Relaxed structures: Sc2InAl2N5

A uniaxial stress strained Sc2InAl2N5 along [001]. Positive strain is tensile. Indices refer to the conventional cell of the ordered crystal (I4/mmm). The atoms and the rest of the lattice relaxed, so that the only stress is the imposed one.

Sc2InAl2N5 (I4/mmm), -2% uniaxial strain along [001], relaxed in PBEsol (VASP):
{"group": "I4/mmm", "cell": {"a": 3.132, "c": 21.238}, "sites": [["Al", "4e", 0, 0, 0.2039], ["In", "2a", 0, 0, 0], ["N", "2b", 0, 0, 0.5], ["N", "4e", 0, 0, 0.1109], ["N", "4e", 0, 0, 0.2932], ["Sc", "4e", 0, 0, 0.3915]]}

Sc2InAl2N5 (I4/mmm), -1% uniaxial strain along [001], relaxed in PBEsol (VASP):
{"group": "I4/mmm", "cell": {"a": 3.123, "c": 21.455}, "sites": [["Al", "4e", 0, 0, 0.2042], ["In", "2a", 0, 0, 0], ["N", "2b", 0, 0, 0.5], ["N", "4e", 0, 0, 0.1112], ["N", "4e", 0, 0, 0.2932], ["Sc", "4e", 0, 0, 0.3911]]}

Sc2InAl2N5 (I4/mmm), +1% uniaxial strain along [001], relaxed in PBEsol (VASP):
{"group": "I4/mmm", "cell": {"a": 3.106, "c": 21.888}, "sites": [["Al", "4e", 0, 0, 0.2047], ["In", "2a", 0, 0, 0], ["N", "2b", 0, 0, 0.5], ["N", "4e", 0, 0, 0.112], ["N", "4e", 0, 0, 0.293], ["Sc", "4e", 0, 0, 0.3902]]}

Sc2InAl2N5 (I4/mmm), +2% uniaxial strain along [001], relaxed in PBEsol (VASP):
{"group": "I4/mmm", "cell": {"a": 3.099, "c": 22.105}, "sites": [["Al", "4e", 0, 0, 0.205], ["In", "2a", 0, 0, 0], ["N", "2b", 0, 0, 0.5], ["N", "4e", 0, 0, 0.1125], ["N", "4e", 0, 0, 0.2929], ["Sc", "4e", 0, 0, 0.3896]]}

Sc2InAl2N5 (I4/mmm), +2% uniaxial strain along [001], other dimensions held, relaxed in PBEsol (VASP):
{"group": "I4/mmm", "cell": {"a": 3.114, "c": 22.105}, "sites": [["Al", "4e", 0, 0, 0.205], ["In", "2a", 0, 0, 0], ["N", "2b", 0, 0, 0.5], ["N", "4e", 0, 0, 0.1126], ["N", "4e", 0, 0, 0.2928], ["Sc", "4e", 0, 0, 0.3895]]}
